Relaxed structures: Pt5Ni7

In Pt5Ni7, one Ni atom in 21 (site 2 of 3) was replaced by Cu or Pd. All runs used one cell of 36 atoms, in which the atoms and the lattice relaxed.

Cu substituting for Ni (site 2 of 3) in Pt5Ni7 (C2/m), 1 in 21, spin-polarized, relaxed in PBEsol:
36
Lattice="0 7.4715 0 -5.5153 0 -5.4691 -5.543 -3.7357 5.4699" pbc="T T T"
Ni -5.517 0 -5.467
Ni -7.291 0 -3.642
Pt -3.774 0 -3.58
Ni -5.54 1.852 -3.62
Ni -5.54 5.62 -3.62
Pt -9.097 0 -1.894
Ni -7.353 1.855 -1.857
Ni -3.656 1.905 -1.86
Pt -5.43 3.736 -1.886
Ni -7.353 5.617 -1.857
Ni -3.656 5.566 -1.86
Cu -5.613 0 -1.831
Ni -1.909 3.736 -1.845
Pt -9.216 -1.866 0.001
Ni -7.379 0 0.02
Pt -3.686 0 0.002
Pt -9.216 1.866 0.001
Pt -5.525 1.878 0.014
Pt -1.842 1.868 -0.002
Pt -7.375 3.736 -0.001
Ni -3.68 3.736 -0.001
Pt -5.525 5.593 0.014
Pt -1.842 5.603 -0.002
Ni -9.154 0 1.844
Ni -7.402 -1.834 1.861
Pt -5.625 0 1.892
Ni -7.402 1.834 1.861
Ni -3.705 1.897 1.861
Ni -5.457 3.736 1.85
Pt -1.943 3.736 1.889
Ni -3.705 5.575 1.861
Ni -5.516 -1.902 3.606
Ni -5.516 1.902 3.606
Pt -7.29 3.736 3.576
Ni -3.776 3.736 3.63
Pt -5.543 0 5.452

Cu substituting for Ni (site 2 of 3) in Pt5Ni7 (C2/m), 1 in 21, spin-polarized, relaxed in r2SCAN:
36
Lattice="0 7.5122 0 -5.5783 0 -5.4957 -5.6176 -3.7561 5.5078" pbc="T T T"
Ni -5.576 0 -5.492
Ni -7.369 0 -3.645
Pt -3.805 0 -3.609
Ni -5.608 1.855 -3.639
Ni -5.608 5.658 -3.639
Ni -7.44 -1.853 -1.866
Pt -9.186 0 -1.903
Ni -7.44 1.853 -1.866
Ni -3.696 1.912 -1.854
Pt -5.477 3.756 -1.907
Ni -1.94 3.756 -1.854
Ni -3.696 5.601 -1.854
Cu -5.659 0 -1.837
Pt -9.336 -1.877 0.003
Ni -7.471 0 0.027
Pt -3.735 0 0.018
Pt -9.336 1.877 0.003
Pt -5.593 1.889 0.021
Pt -1.864 1.877 0.004
Pt -7.466 3.756 -0.007
Ni -3.729 3.756 0.006
Pt -5.593 5.623 0.021
Pt -1.864 5.635 0.004
Ni -7.502 -1.844 1.87
Ni -9.259 0 1.861
Pt -5.725 0 1.922
Ni -7.502 1.844 1.87
Ni -3.757 1.91 1.873
Ni -5.528 3.756 1.864
Pt -1.997 3.756 1.908
Ni -3.757 5.602 1.873
Ni -5.592 -1.908 3.644
Ni -5.592 1.908 3.644
Pt -7.378 3.756 3.604
Ni -3.833 3.756 3.649
Pt -5.619 0 5.498

Pd substituting for Ni (site 2 of 3) in Pt5Ni7 (C2/m), 1 in 21, spin-polarized, relaxed in PBEsol:
36
Lattice="0 7.4802 0 -5.5132 0 -5.5 -5.5457 -3.7401 5.5055" pbc="T T T"
Ni -5.531 1.873 -3.665
Ni -5.531 5.607 -3.665
Pt -3.728 0 -3.637
Pt -9.092 0 -1.896
Pd -5.634 0 -1.864
Ni -7.375 1.89 -1.865
Ni -3.657 1.902 -1.874
Pt -5.429 3.74 -1.893
Ni -1.921 3.74 -1.856
Ni -7.375 5.591 -1.865
Ni -3.657 5.578 -1.874
Pt -9.213 -1.865 -0.002
Pt -3.681 0 0.03
Pt -9.213 1.865 -0.002
Pt -1.845 1.877 -0.013
Pt -7.371 3.74 0.005
Ni -3.68 3.74 0
Pt -1.845 5.603 -0.013
Ni -7.389 0 0.054
Pt -5.517 1.901 0.051
Pt -5.517 5.579 0.051
Ni -1.818 0 1.801
Ni -7.4 -1.838 1.884
Ni -9.157 0 1.857
Pt -5.629 0 1.922
Ni -7.4 1.838 1.884
Ni -3.705 1.903 1.884
Ni -5.457 3.74 1.878
Pt -1.938 3.74 1.887
Ni -3.705 5.577 1.884
Ni -5.514 -1.904 3.635
Ni -5.514 1.904 3.635
Pt -7.291 3.74 3.611
Ni -3.761 3.74 3.653
Pt -5.545 0 5.481
Ni -5.543 3.74 5.504

Pd substituting for Ni (site 2 of 3) in Pt5Ni7 (C2/m), 1 in 21, spin-polarized, relaxed in r2SCAN:
36
Lattice="0 7.5172 0 -5.5785 0 -5.5291 -5.623 -3.7586 5.5462" pbc="T T T"
Ni -7.42 0 -3.703
Pt -3.76 0 -3.664
Ni -5.596 1.878 -3.685
Ni -5.596 5.639 -3.685
Pt -9.198 0 -1.901
Pd -5.694 0 -1.878
Ni -7.47 1.887 -1.875
Ni -3.699 1.909 -1.873
Pt -5.474 3.759 -1.911
Ni -1.946 3.759 -1.863
Ni -7.47 5.63 -1.875
Ni -3.699 5.608 -1.873
Pt -9.337 -1.876 -0.001
Pt -3.729 0 0.048
Pt -9.337 1.876 -0.001
Pt -1.864 1.882 -0.005
Ni -11.194 3.759 0.012
Pt -7.465 3.759 -0.006
Ni -3.73 3.759 -0.002
Pt -1.864 5.635 -0.005
Ni -7.483 0 0.056
Pt -5.585 1.911 0.059
Pt -5.585 5.607 0.059
Ni -7.504 -1.847 1.894
Ni -9.266 0 1.878
Pt -5.733 0 1.949
Ni -7.504 1.847 1.894
Ni -3.756 1.914 1.901
Ni -5.53 3.759 1.895
Pt -1.994 3.759 1.914
Ni -3.756 5.603 1.901
Pt -7.378 3.759 3.639
Ni -5.592 -1.909 3.675
Ni -5.592 1.909 3.675
Ni -3.824 3.759 3.672
Pt -5.625 0 5.539
